Relaxed structures: MnFe6CoB4

One point defect at a time was put into MnFe6CoB4: B vacancy (next to 2 B and 8 Fe); Mn-on-B antisite (next to 2 B, 2 Co, 4 Fe and 2 Mn); C interstitial. The perfect cell has 36 atoms. Its lattice was held, and the atoms relaxed.

A neutral B vacancy (next to 2 B and 8 Fe) in MnFe6CoB4 (Cmm2), 36-atom cell, spin-polarized, relaxed in r2SCAN:
35
Lattice="0 -7.219 0 0 0 -7.2423 6.3206 -3.6095 0" pbc="T T T"
B 5.184 -9.034 -7.24
B 3.243 -5.404 -7.24
B 1.053 -1.805 -7.241
Fe 6.311 -10.799 -6.619
Fe 4.214 -7.219 -6.614
Fe 2.117 -3.639 -6.619
Fe 6.315 -8.463 -5.499
Fe 2.112 -5.975 -5.499
Fe 4.239 -4.817 -5.432
Fe 0.009 -2.409 -5.446
Fe 4.188 -2.402 -5.432
Fe 2.098 -1.2 -5.446
Co 0.008 -7.213 -4.211
Co 4.214 -7.219 -4.212
Co 2.099 -3.615 -4.211
B 5.301 -9.029 -3.636
B 1.053 -5.414 -3.632
B 3.126 -5.409 -3.636
B 5.295 -5.408 -3.634
B 1.053 -1.805 -3.638
B 3.133 -1.811 -3.634
Mn 2.104 -7.221 -3.03
Mn 0.002 -3.607 -3.03
Mn 4.214 -3.61 -3.04
Fe 6.319 -9.61 -1.769
Fe 4.198 -8.423 -1.82
Fe 4.23 -6.015 -1.82
Fe 2.108 -4.828 -1.769
Fe 2.098 -2.405 -1.806
Fe 0.009 -1.205 -1.806
Fe 4.214 -3.61 -0.594
Fe 2.098 -7.159 -0.549
Fe 0.009 -3.669 -0.549
B 5.274 -5.411 0
B 3.154 -1.808 0

A neutral B vacancy (next to 2 B and 8 Fe) in MnFe6CoB4 (Cmm2), 36-atom cell, spin-polarized, relaxed in PBEsol:
35
Lattice="0 -7.0494 0 0 0 -7.0495 6.2024 -3.5247 0" pbc="T T T"
Fe 0.018 -7.016 -6.468
Fe 2.049 -3.558 -6.468
Fe 4.135 -7.049 -6.443
Fe 2.063 -8.208 -5.301
Fe 2.059 -5.87 -5.319
Fe 0.008 -4.704 -5.319
Fe 4.141 -4.69 -5.284
Fe 0.005 -2.367 -5.301
Fe 4.129 -2.359 -5.284
Co 0.009 -7.04 -4.111
Co 4.135 -7.049 -4.1
Co 2.058 -3.535 -4.111
B 5.192 -8.81 -3.528
B 1.034 -5.287 -3.53
B 3.078 -5.289 -3.528
B 5.19 -5.289 -3.527
B 1.034 -1.762 -3.525
B 3.08 -1.761 -3.527
Mn 2.063 -7.043 -2.877
Mn 0.005 -3.532 -2.877
Mn 4.135 -3.525 -2.908
Fe 4.132 -8.208 -1.776
Fe 4.138 -5.891 -1.776
Fe 2.061 -2.378 -1.758
Fe 0.006 -1.147 -1.758
Fe 0.013 -5.874 -1.737
Fe 2.054 -4.7 -1.737
Fe 6.201 -7.06 -0.6
Fe 2.069 -7.039 -0.6
Fe 4.135 -3.525 -0.619
B 5.138 -8.81 -0.007
B 3.132 -5.289 -0.007
B 5.167 -5.28 -0.007
B 1.034 -1.762 -0.008
B 3.103 -1.769 -0.007

A neutral Mn-on-B antisite (next to 2 B, 2 Co, 4 Fe and 2 Mn) in MnFe6CoB4 (Cmm2), 36-atom cell, spin-polarized, relaxed in r2SCAN (doubtful):
36
Lattice="0 -7.219 0 0 0 -7.2423 6.3206 -3.6095 0" pbc="T T T"
B 3.209 -9.024 -7.238
B 5.282 -9.023 -7.24
B 1.053 -5.414 -7.237
B 3.145 -5.415 -7.24
B 5.219 -5.414 -7.238
Fe 4.214 -7.219 -6.629
Fe 2.105 -3.607 -6.606
Fe 0.002 -0.003 -6.606
Fe 4.213 -9.62 -5.461
Fe 2.141 -8.407 -5.537
Fe 6.286 -6.031 -5.537
Fe 4.214 -4.818 -5.461
Fe 6.319 -8.414 -5.442
Fe 2.109 -6.024 -5.442
Co 6.259 -10.71 -4.233
Co 4.214 -7.219 -4.222
Co 2.168 -3.728 -4.233
B 3.223 -9.025 -3.641
B 5.179 -9.017 -3.634
B 1.053 -5.414 -3.634
B 3.249 -5.421 -3.634
B 5.204 -5.413 -3.641
Mn 1.053 -1.805 -3.633
Mn 6.295 -7.285 -3.023
Mn 2.132 -7.154 -3.023
Mn 4.214 -3.61 -3.006
Fe 6.315 -9.614 -1.808
Fe 4.208 -8.426 -1.794
Fe 4.22 -6.012 -1.794
Fe 2.113 -4.824 -1.808
Fe 6.285 -4.779 -1.715
Fe 2.143 -2.44 -1.715
Fe 2.105 -7.225 -0.587
Fe 0.002 -3.603 -0.587
Fe 4.214 -3.61 -0.563
B 1.053 -1.805 -0.002

A neutral Mn-on-B antisite (next to 2 B, 2 Co, 4 Fe and 2 Mn) in MnFe6CoB4 (Cmm2), 36-atom cell, spin-polarized, relaxed in PBEsol (doubtful):
36
Lattice="0 -7.0494 0 0 0 -7.0495 6.2024 -3.5247 0" pbc="T T T"
Fe 4.135 -7.049 -6.458
Fe 6.199 -10.569 -6.438
Fe 2.071 -3.53 -6.438
Fe 2.106 -8.196 -5.367
Fe 6.164 -5.903 -5.367
Fe 6.201 -8.201 -5.302
Fe 2.068 -5.898 -5.302
Fe 4.135 -4.691 -5.305
Fe 4.135 -2.359 -5.305
Co 6.147 -10.475 -4.123
Co 4.135 -7.049 -4.101
Co 2.123 -3.624 -4.123
B 3.151 -8.818 -3.531
B 5.121 -8.803 -3.524
B 1.034 -5.287 -3.53
B 3.149 -5.296 -3.524
B 5.119 -5.281 -3.531
Mn 1.034 -1.762 -3.534
Mn 6.192 -7.104 -2.879
Mn 2.078 -6.995 -2.879
Mn 4.135 -3.525 -2.885
Fe 4.138 -8.204 -1.754
Fe 0 -5.895 -1.756
Fe 4.132 -5.895 -1.754
Fe 2.067 -4.679 -1.756
Fe 6.171 -4.656 -1.688
Fe 2.099 -2.394 -1.688
Fe 2.065 -7.042 -0.622
Fe 0.003 -3.532 -0.622
Fe 4.135 -3.525 -0.614
B 3.133 -8.811 -0.008
B 5.174 -8.811 -0.009
B 1.034 -5.287 -0.008
B 3.096 -5.287 -0.009
B 5.137 -5.288 -0.008
B 1.034 -1.762 -0.002

A neutral C interstitial in MnFe6CoB4 (Cmm2), 36-atom cell, spin-polarized, relaxed in r2SCAN:
37
Lattice="0 -7.219 0 0 0 -7.2423 6.3206 -3.6095 0" pbc="T T T"
B 3.202 -9.025 -7.219
B 3.142 -5.416 -7.22
B 5.259 -5.413 -7.213
B 0.961 -1.817 -7.22
Fe 2.094 -3.587 -6.614
Fe 6.305 -3.604 -6.636
Fe 4.249 -7.222 -6.54
Fe 0.236 -4.98 -5.589
Fe 4.212 -9.526 -5.395
Fe 2.194 -6.068 -5.428
Fe 6.241 -6.064 -5.405
Fe 4.2 -4.726 -5.429
Fe 2.041 -1.231 -5.445
C 5.225 -7.767 -4.84
Co 2.074 -3.585 -4.204
Co 6.307 -3.617 -4.233
Co 3.93 -7.026 -3.994
B 5.381 -9.025 -3.672
B 1.071 -5.402 -3.625
B 3.034 -5.306 -3.569
B 5.229 -5.318 -3.577
B 1.018 -1.785 -3.612
B 2.971 -1.777 -3.582
Mn 6.258 -7.177 -3.067
Mn 4.184 -3.522 -3.027
Mn 1.959 -7.196 -2.917
Fe 6.276 -9.577 -1.81
Fe 4.16 -8.409 -1.818
Fe 4.173 -5.988 -1.758
Fe 2.082 -4.771 -1.79
Fe 6.276 -4.792 -1.786
Fe 2.053 -2.392 -1.763
Fe 6.292 -7.242 -0.602
Fe 4.186 -3.624 -0.585
Fe 2.122 -7.255 -0.532
B 1.175 -5.452 -0.068
B 5.175 -9.057 -0.035

A neutral C interstitial in MnFe6CoB4 (Cmm2), 36-atom cell, spin-polarized, relaxed in PBEsol:
37
Lattice="0 -7.0494 0 0 0 -7.0495 6.2024 -3.5247 0" pbc="T T T"
B 3.113 -8.805 -7.031
B 3.105 -5.287 -7.035
B 5.139 -5.284 -7.026
B 0.987 -1.781 -7.034
Fe 6.197 -3.538 -6.467
Fe 4.15 -7.059 -6.371
Fe 2.07 -3.516 -6.443
Fe 0.235 -4.862 -5.467
Fe 2.134 -5.924 -5.283
Fe 6.152 -5.926 -5.26
Fe 4.123 -4.616 -5.261
Fe 2.016 -1.173 -5.275
Fe 4.153 -9.319 -5.246
C 5.139 -7.564 -4.726
Co 2.03 -3.485 -4.112
Co 6.177 -3.518 -4.109
Co 3.835 -6.846 -3.891
B 5.168 -8.814 -3.509
B 1.06 -5.278 -3.506
B 2.977 -5.151 -3.469
B 5.133 -5.197 -3.466
B 0.982 -1.755 -3.499
B 2.978 -1.754 -3.476
Mn 6.108 -7.043 -2.963
Mn 4.095 -3.459 -2.877
Mn 1.936 -7.048 -2.8
Fe 6.178 -9.402 -1.783
Fe 4.085 -8.178 -1.751
Fe 4.094 -5.853 -1.715
Fe 6.159 -4.677 -1.731
Fe 2.046 -4.63 -1.747
Fe 2.024 -2.354 -1.726
Fe 2.062 -7.077 -0.587
Fe 6.182 -7.059 -0.634
Fe 4.114 -3.513 -0.602
B 5.129 -8.843 -0.059
B 1.12 -5.322 -0.107
